Relaxed structures: YSc2In2N5

Biaxial strain was applied to YSc2In2N5 in the (0001) plane. Positive strain is tensile. The atoms and the rest of the lattice relaxed, so that the only stress is the imposed one.

YSc2In2N5 (R3m), -3% biaxial strain in the (0001) plane, relaxed in PBE (VASP):
{"group": "R3m", "cell": {"a": 3.229, "c": 40.536}, "sites": [["In", "3a", 0, 0, 0.3982], ["In", "3a", 0, 0, 0.6006], ["N", "3a", 0, 0, 0.0987], ["N", "3a", 0, 0, 0.3015], ["N", "3a", 0, 0, 0.503], ["N", "3a", 0, 0, 0.6968], ["N", "3a", 0, 0, 0.8994], ["Sc", "3a", 0, 0, 0.2021], ["Sc", "3a", 0, 0, 0.9994], ["Y", "3a", 0, 0, 0.8004]]}

YSc2In2N5 (R3m), -1.5% biaxial strain in the (0001) plane, relaxed in PBE (VASP):
{"group": "R3m", "cell": {"a": 3.279, "c": 40.214}, "sites": [["In", "3a", 0, 0, 0.3982], ["In", "3a", 0, 0, 0.6007], ["N", "3a", 0, 0, 0.0987], ["N", "3a", 0, 0, 0.3015], ["N", "3a", 0, 0, 0.5029], ["N", "3a", 0, 0, 0.6968], ["N", "3a", 0, 0, 0.8993], ["Sc", "3a", 0, 0, 0.2022], ["Sc", "3a", 0, 0, 0.9994], ["Y", "3a", 0, 0, 0.8003]]}

YSc2In2N5 (R3m), +1.5% biaxial strain in the (0001) plane, relaxed in PBE (VASP):
{"group": "R3m", "cell": {"a": 3.379, "c": 39.589}, "sites": [["In", "3a", 0, 0, 0.3992], ["In", "3a", 0, 0, 0.6018], ["N", "3a", 0, 0, 0.1008], ["N", "3a", 0, 0, 0.3034], ["N", "3a", 0, 0, 0.4973], ["N", "3a", 0, 0, 0.6984], ["N", "3a", 0, 0, 0.9012], ["Sc", "3a", 0, 0, 0.0005], ["Sc", "3a", 0, 0, 0.7977], ["Y", "3a", 0, 0, 0.1997]]}

YSc2In2N5 (R3m), +3% biaxial strain in the (0001) plane, relaxed in PBE (VASP):
{"group": "R3m", "cell": {"a": 3.429, "c": 39.28}, "sites": [["In", "3a", 0, 0, 0.3983], ["In", "3a", 0, 0, 0.6008], ["N", "3a", 0, 0, 0.0988], ["N", "3a", 0, 0, 0.3016], ["N", "3a", 0, 0, 0.5026], ["N", "3a", 0, 0, 0.6965], ["N", "3a", 0, 0, 0.8991], ["Sc", "3a", 0, 0, 0.2024], ["Sc", "3a", 0, 0, 0.9996], ["Y", "3a", 0, 0, 0.8003]]}

YSc2In2N5 (R3m), +3% biaxial strain in the (0001) plane, other dimensions held, relaxed in PBE (VASP):
{"group": "R3m", "cell": {"a": 3.429, "c": 39.899}, "sites": [["In", "3a", 0, 0, 0.3984], ["In", "3a", 0, 0, 0.6008], ["N", "3a", 0, 0, 0.0989], ["N", "3a", 0, 0, 0.3015], ["N", "3a", 0, 0, 0.5025], ["N", "3a", 0, 0, 0.6966], ["N", "3a", 0, 0, 0.8991], ["Sc", "3a", 0, 0, 0.2023], ["Sc", "3a", 0, 0, 0.9996], ["Y", "3a", 0, 0, 0.8004]]}
